Relaxed structures: WP

The crystal structure of WP at 10 GPa was changed from WC type to rocksalt, NiAs type or zinc blende. The composition was held, and the atoms and the lattice relaxed at 10 GPa within each structure's symmetry.

WP (Fm-3m), at 10 GPa, relaxed in PBE (ABINIT):
{"group": "Fm-3m", "cell": {"a": 4.893}, "sites": [["P", "4b", 0, 0, 0.5], ["W", "4a", 0, 0, 0]]}

WP (P63/mmc), at 10 GPa, relaxed in PBE (ABINIT):
{"group": "P6_3/mmc", "cell": {"a": 3.18, "c": 6.425}, "sites": [["P", "2c", "1/3", "2/3", 0.25], ["W", "2a", 0, 0, 0]]}

WP (F-43m), at 10 GPa, relaxed in PBE (ABINIT):
{"group": "F-43m", "cell": {"a": 5.312}, "sites": [["P", "4d", 0.25, 0.25, 0.75], ["W", "4a", 0, 0, 0]]}
